Relaxed structures: ZnS

Films of ZnS with (11-20) faces were cut to different thicknesses. Each has the bulk's composition, and bare surfaces. The in-plane lattice was held at the bulk's, and all atoms relaxed.

The (11-20) surface of ZnS (R3m), 3.8 Å film, relaxed in PBE (Quantum ESPRESSO):
12
Lattice="9.6975 -0.0001 0 -1.5235 6.481 0 0 0 14.9247" pbc="T T F"
S 0.605 1.333 6.338
S 6.766 2.744 6.391
S 2.64 6.425 6.381
Zn 6.187 0.67 7.127
Zn 2.739 1.572 7.1
Zn 8.898 2.919 7.179
Zn 8.136 6.159 7.746
Zn 5.426 3.91 7.798
Zn 1.977 4.812 7.825
S 3.402 3.184 8.543
S 6.004 5.985 8.533
S -0.157 4.573 8.586

The (11-20) surface of ZnS (R3m), 3.8 Å film, relaxed in LDA (CP2K):
12
Lattice="9.4759 0.0043 0 -1.4858 6.3204 0 0 0 14.9247" pbc="T T F"
S 0.591 1.305 6.347
S 6.615 2.672 6.399
S 2.582 6.269 6.39
Zn 6.048 0.645 7.14
Zn 2.674 1.538 7.112
Zn 8.696 2.859 7.187
Zn 7.953 6.019 7.738
Zn 5.305 3.805 7.785
Zn 1.931 4.698 7.812
S 3.325 3.109 8.535
S 5.872 5.832 8.525
S -0.152 4.465 8.578

The (11-20) surface of ZnS (R3m), 5.8 Å film, relaxed in PBE (Quantum ESPRESSO):
18
Lattice="9.6975 -0.0001 0 -1.5235 6.481 0 0 0 16.8494" pbc="T T F"
S 0.532 1.183 6.371
S 6.676 2.863 6.392
S 2.606 6.267 6.395
Zn 6.141 0.711 6.859
Zn 2.717 1.508 6.863
Zn 8.893 2.933 6.885
Zn 0.055 0.093 8.425
S 3.405 3.099 8.425
Zn 5.763 3.634 8.425
S -0.161 4.559 8.425
Zn 2.177 5.133 8.425
S 5.913 6.018 8.425
Zn 6.141 0.711 9.991
Zn 2.717 1.508 9.986
Zn 8.893 2.933 9.965
S 0.532 1.183 10.478
S 6.676 2.863 10.458
S 2.606 6.267 10.455

The (11-20) surface of ZnS (R3m), 5.8 Å film, relaxed in LDA (CP2K):
18
Lattice="9.4759 0.0043 0 -1.4858 6.3204 0 0 0 16.8494" pbc="T T F"
S 0.518 1.145 6.412
S 6.522 2.797 6.436
S 2.548 6.11 6.44
Zn 6.006 0.689 6.916
Zn 2.654 1.478 6.917
Zn 8.691 2.865 6.937
Zn 0.059 0.102 8.425
S 3.33 3.045 8.425
Zn 5.626 3.53 8.425
S -0.151 4.462 8.425
Zn 2.119 5.021 8.425
S 5.797 5.854 8.425
Zn 6.006 0.689 9.934
Zn 2.654 1.478 9.932
Zn 8.691 2.865 9.912
S 0.518 1.145 10.437
S 6.522 2.797 10.413
S 2.548 6.11 10.41

The (11-20) surface of ZnS (R3m), 7.7 Å film, relaxed in PBE (Quantum ESPRESSO):
24
Lattice="9.6975 -0.0001 0 -1.5235 6.481 0 0 0 18.7741" pbc="T T F"
S 0.529 1.207 6.333
S 6.682 2.812 6.376
S 2.588 6.289 6.38
Zn 6.117 0.691 6.945
Zn 2.693 1.503 6.931
Zn 8.871 2.902 6.981
Zn 0.045 0.043 8.293
Zn 5.698 3.639 8.306
Zn 2.122 5.092 8.316
S 3.379 3.095 8.449
S 5.912 5.997 8.449
S -0.188 4.534 8.479
S 0.573 1.294 10.295
S 6.674 2.757 10.325
S 2.617 6.335 10.325
Zn 6.46 0.399 10.468
Zn 2.884 1.851 10.459
Zn -0.716 3.284 10.481
Zn 5.355 3.932 11.829
Zn 1.932 4.743 11.843
Zn 8.11 6.143 11.794
S 3.35 3.049 12.394
S -0.233 4.448 12.441
S 5.92 6.053 12.398

The (11-20) surface of ZnS (R3m), 7.7 Å film, relaxed in LDA (CP2K):
24
Lattice="9.4759 0.0043 0 -1.4858 6.3204 0 0 0 18.7741" pbc="T T F"
S 0.512 1.168 6.398
S 6.527 2.751 6.448
S 2.531 6.127 6.451
Zn 5.978 0.675 7.018
Zn 2.629 1.465 7
Zn 8.668 2.833 7.053
Zn 0.047 0.051 8.329
Zn 5.569 3.54 8.347
Zn 2.072 4.977 8.357
S 3.305 3.031 8.473
S -0.177 4.433 8.506
S 5.79 5.841 8.475
S 0.565 1.273 10.268
S 6.533 2.681 10.3
S 2.562 6.191 10.301
Zn 6.312 0.38 10.427
Zn 2.815 1.817 10.417
Zn -0.696 3.212 10.445
Zn 7.926 5.993 11.722
Zn 5.235 3.835 11.756
Zn 1.886 4.625 11.774
S 3.274 2.967 12.323
S 5.784 5.911 12.327
S -0.231 4.328 12.377
